Tetragonal CaZnSi from first principles

CaZnSi was built from LaZnSi (I41md) by replacing La by Ca.

We optimised the atoms and lattice with plane-wave r2SCAN, keeping the symmetry. For comparison we relaxed it with the hybrid HSE06.

Computing times, on virtual CPUs of a shared AMD EPYC server
Method | k-points | One run
r2SCAN | 9×9×9 | 59 s on 1 CPU
r2SCAN+D3(BJ)-ATM+SOC | 9×9×9 | 1.9 min on 1 CPU
HSE06 | 7×7×7 | 76 s on 4 CPUs
HISS | 7×7×7 | 62 s on 4 CPUs
One run is the wall time to compute the 6-atom cell from scratch, at fixed geometry with those k-points, plus any analysis of its bands, orbitals and charges, which differs between methods.

The plasma energy is the unscreened one, from the bands' slopes on the Fermi surface, which was sampled on a fine grid of its own, and not on the k-mesh. It is not the plasmon's energy, which is shifted by transitions between bands. Among metals that have been measured, Drude fits to optical data mostly come within 10% of such values for simple and noble metals. They are up to about 40% lower for transition metals and their compounds, and lower still for strongly correlated ones. The mean over directions is a root mean square, and can be far from the value in any one direction: here the values in the basal plane and along c differ by a factor of up to 2.6. The resistivity is only the part that phonons cause in a perfect, ordered crystal, by the Boltzmann equation with harmonic phonons and no thermal expansion. In tests, half of 74 compounds measured 1.1 to 2 times r2SCAN's value, or 1.2 to 2.1 times PBEsol's, in part from their defects. A quarter measured more, carbides often several times as much, and a few about a third less than was computed. The mean over directions is the inverse of the mean conductivity, and is near a polycrystal's value. HSE06 tends to make a metal's bands too wide and its moments too large, so a GGA is often nearer to measurement.

data_CaZnSi
_symmetry_space_group_name_H-M 'I41md'
_symmetry_Int_Tables_number 109
_cell_length_a 4.183
_cell_length_b 4.183
_cell_length_c 14.456
_cell_angle_alpha 90
_cell_angle_beta 90
_cell_angle_gamma 90
loop_
_atom_site_label
_atom_site_fract_x
_atom_site_fract_y
_atom_site_fract_z
Si1 0 0 0.4158
Zn1 0 0 0.5837
Ca1 0 0 0.0004

Property | Method and value
Formation energy (eV/atom) | r2SCAN gives −0.459, HSE06 gives −0.380
Volume per atom (Å³) | r2SCAN gives 21.08, HSE06 gives 21.57
Resistivity from phonons at 300 K (mean over directions), in μΩ cm | r2SCAN gives 39.5
Drude plasma energy (mean over directions), in eV | r2SCAN gives 3.41

It has no band gap in r2SCAN. It has none in HSE06 or HISS either.

At 0 K, r2SCAN finds no imaginary vibration in a supercell of 162 atoms.